Relaxed structures: Pb3GeO8

Biaxial strain was applied to Pb3GeO8 in the (001) plane. Positive strain is tensile. Indices refer to the conventional cell of the ordered crystal (P2). The atoms and the rest of the lattice relaxed, so that the only stress is the imposed one.

Pb3GeO8 (P2), -1.5% biaxial strain in the (001) plane, relaxed in r2SCAN (VASP):
{"group": "P2", "cell": {"a": 4.787, "b": 5.759, "c": 5.386, "beta": 92.57}, "sites": [["Ge", "1a", 0, 0.8376, 0], ["O", "2e", 0.2216, 0.8909, 0.7125], ["O", "2e", 0.2243, 0.0811, 0.1671], ["O", "2e", 0.2366, 0.6193, 0.1586], ["O", "2e", 0.2797, 0.3998, 0.6625], ["Pb", "1b", 0, 0.1605, 0.5], ["Pb", "1c", 0.5, 0.3279, 0], ["Pb", "1d", 0.5, 0.6917, 0.5]]}

Pb3GeO8 (P2), -1.5% biaxial strain in the (001) plane, relaxed in PBEsol (VASP):
{"group": "P2", "cell": {"a": 4.796, "b": 5.75, "c": 5.39, "beta": 92.7}, "sites": [["Ge", "1a", 0, 0.8357, 0], ["O", "2e", 0.2235, 0.8937, 0.7145], ["O", "2e", 0.2261, 0.0789, 0.1695], ["O", "2e", 0.2353, 0.6161, 0.1601], ["O", "2e", 0.2783, 0.4028, 0.6635], ["Pb", "1b", 0, 0.1617, 0.5], ["Pb", "1c", 0.5, 0.3262, 0], ["Pb", "1d", 0.5, 0.6933, 0.5]]}

Pb3GeO8 (P2), -3% biaxial strain in the (001) plane, relaxed in r2SCAN (VASP):
{"group": "P2", "cell": {"a": 4.714, "b": 5.672, "c": 5.465, "beta": 92.54}, "sites": [["Ge", "1a", 0, 0.839, 0], ["O", "2e", 0.224, 0.0822, 0.1666], ["O", "2e", 0.2243, 0.8911, 0.7134], ["O", "2e", 0.2355, 0.618, 0.1587], ["O", "2e", 0.2794, 0.3996, 0.6634], ["Pb", "1b", 0, 0.159, 0.5], ["Pb", "1c", 0.5, 0.3304, 0], ["Pb", "1d", 0.5, 0.6899, 0.5]]}

Pb3GeO8 (P2), -3% biaxial strain in the (001) plane, relaxed in PBEsol (VASP):
{"group": "P2", "cell": {"a": 4.723, "b": 5.663, "c": 5.469, "beta": 92.69}, "sites": [["Ge", "1a", 0, 0.8372, 0], ["O", "2e", 0.2255, 0.0799, 0.1689], ["O", "2e", 0.2266, 0.8939, 0.7156], ["O", "2e", 0.2341, 0.6148, 0.1604], ["O", "2e", 0.278, 0.4026, 0.6644], ["Pb", "1b", 0, 0.1601, 0.5], ["Pb", "1c", 0.5, 0.3286, 0], ["Pb", "1d", 0.5, 0.6917, 0.5]]}

Pb3GeO8 (P2), -4.5% biaxial strain in the (001) plane, relaxed in r2SCAN (VASP):
{"group": "P2", "cell": {"a": 4.641, "b": 5.584, "c": 5.547, "beta": 92.56}, "sites": [["Ge", "1a", 0, 0.8406, 0], ["O", "2e", 0.2233, 0.0837, 0.1661], ["O", "2e", 0.2273, 0.8911, 0.7146], ["O", "2e", 0.2342, 0.617, 0.159], ["O", "2e", 0.2793, 0.399, 0.6642], ["Pb", "1b", 0, 0.1571, 0.5], ["Pb", "1c", 0.5, 0.3327, 0], ["Pb", "1d", 0.5, 0.6882, 0.5]]}

Pb3GeO8 (P2), -4.5% biaxial strain in the (001) plane, relaxed in PBEsol (VASP):
{"group": "P2", "cell": {"a": 4.65, "b": 5.575, "c": 5.551, "beta": 92.73}, "sites": [["Ge", "1a", 0, 0.8387, 0], ["O", "2e", 0.2246, 0.0816, 0.1685], ["O", "2e", 0.2297, 0.8939, 0.7169], ["O", "2e", 0.2327, 0.6138, 0.1608], ["O", "2e", 0.2778, 0.402, 0.6653], ["Pb", "1b", 0, 0.158, 0.5], ["Pb", "1c", 0.5, 0.3308, 0], ["Pb", "1d", 0.5, 0.6899, 0.5]]}

Pb3GeO8 (P2), -4.5% biaxial strain in the (001) plane, other dimensions held, relaxed in r2SCAN (VASP):
{"group": "P2", "cell": {"a": 4.641, "b": 5.584, "c": 5.31, "beta": 92.51}, "sites": [["Ge", "1a", 0, 0.8328, 0], ["O", "2e", 0.2283, 0.8966, 0.7186], ["O", "2e", 0.23, 0.0754, 0.172], ["O", "2e", 0.2312, 0.6102, 0.1631], ["O", "2e", 0.2763, 0.4072, 0.6651], ["Pb", "1b", 0, 0.1654, 0.5], ["Pb", "1c", 0.5, 0.3251, 0], ["Pb", "1d", 0.5, 0.6978, 0.5]]}

Pb3GeO8 (P2), -4.5% biaxial strain in the (001) plane, other dimensions held, relaxed in PBEsol (VASP):
{"group": "P2", "cell": {"a": 4.65, "b": 5.575, "c": 5.313, "beta": 92.59}, "sites": [["Ge", "1a", 0, 0.8302, 0], ["O", "2e", 0.2295, 0.6064, 0.1652], ["O", "2e", 0.2307, 0.9002, 0.7212], ["O", "2e", 0.2318, 0.0724, 0.1749], ["O", "2e", 0.2748, 0.4109, 0.6666], ["Pb", "1b", 0, 0.1674, 0.5], ["Pb", "1c", 0.5, 0.3225, 0], ["Pb", "1d", 0.5, 0.7002, 0.5]]}
